Relaxed structures: TiS2

In TiS2, one Ti atom in 8 was replaced by Pd or Au. All runs used one cell of 24 atoms, in which the atoms and the lattice relaxed.

Pd substituting for Ti in TiS2 (I41/amd), 1 in 8, relaxed in PBEsol (VASP):
{"group": "P2/m", "cell": {"a": 6.804, "b": 6.798, "c": 9.565, "beta": 90.27}, "sites": [["Pd", "1a", 0, 0, 0], ["S", "2m", 0.0005, 0, 0.25], ["S", "2m", 0.4991, 0, 0.2509], ["S", "2n", 0.001, 0.5, 0.7505], ["S", "2n", 0.4987, 0.5, 0.2478], ["S", "4o", 0.2481, 0.2499, 0.0003], ["S", "4o", 0.2498, 0.2493, 0.498], ["Ti", "1d", 0.5, 0, 0], ["Ti", "1f", 0, 0.5, 0.5], ["Ti", "1h", 0.5, 0.5, 0.5], ["Ti", "4o", 0.2509, 0.2494, 0.7486]]}

Au substituting for Ti in TiS2 (I41/amd), 1 in 8, relaxed in PBEsol (VASP):
{"group": "P2/m", "cell": {"a": 6.894, "b": 6.777, "c": 9.686, "beta": 91.6}, "sites": [["Au", "1a", 0, 0, 0], ["S", "2m", 0.0106, 0, 0.7466], ["S", "2m", 0.4935, 0, 0.2499], ["S", "2n", 0.0108, 0.5, 0.7466], ["S", "2n", 0.4936, 0.5, 0.2502], ["S", "4o", 0.2501, 0.25, 0.4957], ["S", "4o", 0.2553, 0.2518, 0.993], ["Ti", "1d", 0.5, 0, 0], ["Ti", "1f", 0, 0.5, 0.5], ["Ti", "1h", 0.5, 0.5, 0.5], ["Ti", "4o", 0.2596, 0.2498, 0.7409]]}

Au substituting for Ti in TiS2 (I41/amd), 1 in 8, relaxed in vdW-DF2 (VASP):
{"group": "P2/m", "cell": {"a": 7.211, "b": 7.104, "c": 10.112, "beta": 91.16}, "sites": [["Au", "1a", 0, 0, 0], ["S", "2m", 0.0171, 0, 0.7453], ["S", "2m", 0.4971, 0, 0.7525], ["S", "2n", 0.0164, 0.5, 0.7437], ["S", "2n", 0.4973, 0.5, 0.7454], ["S", "4o", 0.2504, 0.2582, 0.5003], ["S", "4o", 0.2598, 0.2474, 0.9914], ["Ti", "1d", 0.5, 0, 0], ["Ti", "1f", 0, 0.5, 0.5], ["Ti", "1h", 0.5, 0.5, 0.5], ["Ti", "4o", 0.2577, 0.2489, 0.743]]}
